Relaxed structures: Ga2Te5

In Ga2Te5, one Te atom in 20 (4-fold site) was replaced by Be, Er or Lu. All runs used one cell of 28 atoms, in which the atoms and the lattice relaxed.

Ga2Te5 (I4/m), relaxed in PBEsol+D3 (SIESTA):
{"group": "I4/m", "cell": {"a": 7.828, "c": 6.806}, "sites": [["Ga", "4d", 0, 0.5, 0.25], ["Te", "2a", 0, 0, 0], ["Te", "8h", 0.1677, 0.701, 0.5]]}

Be substituting for Te (4-fold site) in Ga2Te5 (I4/m), 1 in 20, relaxed in r2SCAN (VASP):
{"group": "I4/m", "cell": {"a": 11.45, "c": 13.805}, "sites": [["Be", "2a", 0, 0, 0], ["Ga", "16i", 0.2435, 0.2471, 0.1235], ["Te", "2b", 0, 0, 0.5], ["Te", "4d", 0, 0.5, 0.25], ["Te", "8h", 0.0688, 0.7762, 0], ["Te", "8h", 0.0757, 0.7444, 0.5], ["Te", "16i", 0.0759, 0.248, 0.2558]]}

Be substituting for Te (4-fold site) in Ga2Te5 (I4/m), 1 in 20, relaxed in PBEsol (VASP):
{"group": "I4/m", "cell": {"a": 11.086, "c": 13.6}, "sites": [["Be", "2a", 0, 0, 0], ["Ga", "16i", 0.2435, 0.2481, 0.1233], ["Te", "2b", 0, 0, 0.5], ["Te", "4d", 0, 0.5, 0.25], ["Te", "8h", 0.0615, 0.7706, 0], ["Te", "8h", 0.0668, 0.7353, 0.5], ["Te", "16i", 0.0686, 0.2395, 0.256]]}

Lu substituting for Te (4-fold site) in Ga2Te5 (I4/m), 1 in 20, relaxed in r2SCAN (VASP):
{"group": "I4", "cell": {"a": 11.363, "c": 13.824}, "sites": [["Ga", "8c", 0.2419, 0.2502, 0.8737], ["Ga", "8c", 0.2446, 0.2483, 0.6198], ["Lu", "2a", 0, 0, 0.0898], ["Te", "2a", 0, 0, 0.4943], ["Te", "4b", 0, 0.5, 0.2422], ["Te", "8c", 0.0683, 0.2431, 0.7439], ["Te", "8c", 0.0703, 0.7422, 0.4977], ["Te", "8c", 0.0706, 0.7586, 0.0016], ["Te", "8c", 0.0758, 0.2412, 0.2445]]}

Lu substituting for Te (4-fold site) in Ga2Te5 (I4/m), 1 in 20, relaxed in PBEsol (VASP):
{"group": "I4", "cell": {"a": 11.033, "c": 13.64}, "sites": [["Ga", "8c", 0.2397, 0.2503, 0.8741], ["Ga", "8c", 0.2437, 0.2478, 0.6191], ["Lu", "2a", 0, 0, 0.095], ["Te", "2a", 0, 0, 0.4938], ["Te", "4b", 0, 0.5, 0.2414], ["Te", "8c", 0.0604, 0.2357, 0.7428], ["Te", "8c", 0.0628, 0.7343, 0.4979], ["Te", "8c", 0.0634, 0.7537, 0.0013], ["Te", "8c", 0.0704, 0.2353, 0.2451]]}

Lu substituting for Te (4-fold site) in Ga2Te5 (I4/m), 1 in 20, relaxed in PBEsol+D3 (SIESTA):
{"group": "I4", "cell": {"a": 11.012, "c": 13.61}, "sites": [["Ga", "8c", 0.2399, 0.2513, 0.8744], ["Ga", "8c", 0.2443, 0.2472, 0.6195], ["Lu", "2a", 0, 0, 0.0884], ["Te", "2a", 0, 0, 0.493], ["Te", "4b", 0, 0.5, 0.2424], ["Te", "8c", 0.0591, 0.2326, 0.7434], ["Te", "8c", 0.0605, 0.73, 0.498], ["Te", "8c", 0.0624, 0.7503, 0.0004], ["Te", "8c", 0.0686, 0.2322, 0.246]]}
